Crystal record: CaZnCo2Al8 (Cmmm)

This crystal was derived from CaMgCo2Al8 (Cmmm; itself made from CaCo2Al9 by substitution) by replacing Mg by Zn.

How was it computed?
Structure relaxed by PBE in the program VASP. Relaxed separately: the machine-learned potential MACE-MPA-0.

Computing times, on virtual CPUs of a shared server
Method | k-points | One run
PBE (VASP) | 5×5×9 | 5 min on 1 CPU
MACE-MPA-0 | n/a | under 1 s on 1 CPU
One run is the wall time to compute the 12-atom cell from scratch, at fixed geometry with those k-points, plus any analysis of its bands, orbitals and charges, which differs between methods.

The density of states is a broadened average over interpolated bands, and can be 20% or more from the value at the Fermi level itself. The properties listed below are for a state with no moment on Co.

Where are the atoms?
data_CaZnCo2Al8
_symmetry_space_group_name_H-M 'Cmmm'
_symmetry_Int_Tables_number 65
_cell_length_a 7.946
_cell_length_b 13.852
_cell_length_c 3.754
_cell_angle_alpha 90
_cell_angle_beta 90
_cell_angle_gamma 90
loop_
_atom_site_label
_atom_site_fract_x
_atom_site_fract_y
_atom_site_fract_z
Zn1 0 0.5 0
Al1 0.25 0.25 0
Al2 0.3198 0.1046 0.5
Al3 0 0.2105 0.5
Ca1 0 0 0
Co1 0 0.3304 0

What does the calculation predict?
Property | PBE | MACE-MPA-0
Formation energy (eV/atom) | −0.346 | −0.336
Volume per atom (Å³) | 17.22 | 17.36
Bulk modulus (GPa) | n/a | 79
Density of states within 0.4 eV of E_F (states/eV per atom) | 0.29 | n/a

It has no band gap in PBE, and the states at the Fermi level are mainly Co d and Al p.

What is known of its stability?
At 0 K, MACE-MPA-0 finds no imaginary vibration in a supercell of 24 atoms.